Relaxed structures: La

The crystal structure of La was changed from bcc to hcp or P63/mmc. The composition was held, and the atoms and the lattice relaxed within each structure's symmetry.

La (Im-3m), unstable to distortion according to a learned potential, relaxed in PBE (GPAW):
{"group": "Im-3m", "cell": {"a": 4.234}, "sites": [["La", "2a", 0, 0, 0]]}

La (Im-3m), unstable to distortion according to a learned potential, relaxed in rSCAN (GPAW):
{"group": "Im-3m", "cell": {"a": 4.249}, "sites": [["La", "2a", 0, 0, 0]]}

La (P63/mmc), started as hcp, relaxed in rSCAN (GPAW):
{"group": "P6_3/mmc", "cell": {"a": 3.815, "c": 6.031}, "sites": [["La", "2c", "1/3", "2/3", 0.25]]}
